Relaxed structures: GaAlO3

One point defect at a time was put into GaAlO3: Al vacancy (6-fold site); Ga vacancy (6-fold site). The perfect cell has 40 atoms. Its lattice was held, and the atoms relaxed.

GaAlO3 (R3m), relaxed in PBEsol (VASP):
{"group": "R3m", "cell": {"a": 3.087, "c": 35.265}, "sites": [["Al", "3a", 0, 0, 0.1543], ["Al", "3a", 0, 0, 0.9023], ["Ga", "3a", 0, 0, 0.4049], ["Ga", "3a", 0, 0, 0.6527], ["O", "3a", 0, 0, 0.099], ["O", "3a", 0, 0, 0.2085], ["O", "3a", 0, 0, 0.4868], ["O", "3a", 0, 0, 0.5943], ["O", "3a", 0, 0, 0.7096], ["O", "3a", 0, 0, 0.9847]]}

A neutral Al vacancy (6-fold site) in GaAlO3 (R3m), 40-atom cell, spin-polarized, relaxed in PBEsol (VASP):
{"group": "R3m", "cell": {"a": 6.174, "c": 35.265}, "sites": [["Al", "3a", 0, 0, 0.1542], ["Al", "9b", 0.0014, 0.5007, 0.9018], ["Al", "9b", 0.1673, 0.3345, 0.4869], ["Ga", "3a", 0, 0, 0.4039], ["Ga", "3a", 0, 0, 0.6518], ["Ga", "9b", 0.1669, 0.3339, 0.7377], ["Ga", "9b", 0.167, 0.334, 0.9847], ["O", "3a", 0, 0, 0.1001], ["O", "3a", 0, 0, 0.2064], ["O", "3a", 0, 0, 0.4839], ["O", "3a", 0, 0, 0.597], ["O", "3a", 0, 0, 0.7109], ["O", "3a", 0, 0, 0.9806], ["O", "9b", 0.001, 0.5005, 0.099], ["O", "9b", 0.004, 0.502, 0.4877], ["O", "9b", 0.006, 0.503, 0.71], ["O", "9b", 0.0492, 0.5246, 0.2072], ["O", "9b", 0.1667, 0.3335, 0.3221], ["O", "9b", 0.1904, 0.3807, 0.9285]]}

A neutral Ga vacancy (6-fold site) in GaAlO3 (R3m), 40-atom cell, spin-polarized, relaxed in PBEsol (VASP):
39
Lattice="6.1742 0 0 3.0871 -5.347 0 -3.0871 1.7823 -11.7551" pbc="T T T"
Ga 4.727 -2.611 -11.665
O 1.819 -2.841 -10.377
O -0.013 0.332 -10.377
O 3.086 0.006 -10.296
O 4.619 -2.674 -9.896
Ga -1.564 0.886 -9.269
Ga 3.031 -1.787 -9.152
Ga 1.506 0.855 -9.152
O 1.598 -0.853 -8.268
O 6.203 -3.866 -8.165
O 3.003 -3.607 -8.174
O 4.379 -0.705 -8.165
O -0.076 -1.819 -6.456
Al 1.479 -0.922 -6.385
Al 3.043 -3.584 -6.297
Al 6.135 -3.603 -6.301
O 3.029 -1.805 -6.301
Al 4.572 -0.896 -6.301
O 1.489 0.862 -6.301
O -1.571 0.882 -6.178
O 3.105 -3.548 -4.385
O 6.107 -3.527 -4.412
O 4.624 -0.959 -4.412
O 1.478 -0.922 -4.433
Al 4.617 -2.675 -3.462
Al 1.515 -2.644 -3.458
Al 0.006 -0.03 -3.458
Al 3.074 -0.001 -3.469
O 7.72 -4.448 -2.766
O 4.631 -4.49 -2.585
O 3.052 -1.755 -2.585
O 6.167 -1.78 -2.537
O 6.406 -5.207 -0.781
Ga 4.712 -4.472 -0.59
O 1.587 -2.714 -0.592
Ga 3.108 -1.694 -0.59
O -0.019 0.067 -0.592
O 4.614 -2.676 -0.532
Ga 6.187 -1.769 -0.483
